Relaxed structures: HgSe

In HgSe, one Hg atom in 12 was replaced by Zn or Cd. All runs used one cell of 24 atoms, in which the atoms and the lattice relaxed.

HgSe (P3221), relaxed in PBE (VASP):
{"group": "P3_221", "cell": {"a": 4.562, "c": 9.986}, "sites": [["Hg", "3a", 0, 0.7343, "1/3"], ["Se", "3b", 0, 0.4808, "5/6"]]}

Zn substituting for Hg in HgSe (P3221), 1 in 12, relaxed in PBE (VASP):
24
Lattice="8.8109 0.3199 -0.1994 -4.1284 7.7904 0.1994 -0.2191 0.1265 9.9386" pbc="T T T"
Zn 1.475 2.554 0
Hg 6.184 3.024 -0.032
Hg 4.007 6.94 0
Se 2.119 0.4 1.432
Se 6.581 0.339 1.45
Se 0.252 4.075 1.481
Se 4.569 4.233 1.551
Hg 3.707 1.445 3.128
Hg 8.114 1.429 3.146
Hg 1.748 5.076 3.231
Hg 6.075 5.225 3.316
Se 5.424 2.18 4.843
Se 1.02 2.019 4.969
Se 3.331 6.023 4.969
Se -1.043 5.914 5.095
Hg 1.269 8.001 6.623
Hg 3.303 4.178 6.708
Hg -0.821 4.06 6.811
Hg -3.038 7.868 6.793
Se 1.162 6.2 8.388
Se -0.932 2.162 8.506
Se 3.183 2.382 8.457
Se -3.217 5.995 8.488
Hg -0.692 6.993 9.97

Cd substituting for Hg in HgSe (P3221), 1 in 12, relaxed in PBE (VASP):
24
Lattice="8.8712 0.2309 -0.1871 -4.2356 7.7981 0.1871 -0.2051 0.1184 9.989" pbc="T T T"
Hg 6.081 2.943 -0.094
Cd 1.485 2.571 0
Hg 3.977 6.888 0
Hg -0.492 6.738 0.094
Se 2.194 0.242 1.519
Se 6.657 0.28 1.458
Se 0.097 4.119 1.627
Se 4.538 4.156 1.565
Hg 3.768 1.326 3.193
Hg 8.182 1.362 3.169
Hg 1.677 5.111 3.308
Hg 6.08 5.166 3.294
Se 5.499 2.099 4.87
Se 1.029 2.019 4.994
Se 3.332 6.009 4.994
Se -1.137 5.93 5.119
Hg 3.383 4.126 6.681
Hg 1.229 7.967 6.694
Hg -0.94 4.044 6.796
Hg -3.116 7.885 6.82
Se 3.314 2.262 8.362
Se 1.125 6.126 8.424
Se -1.093 2.139 8.47
Se -3.291 6.023 8.531
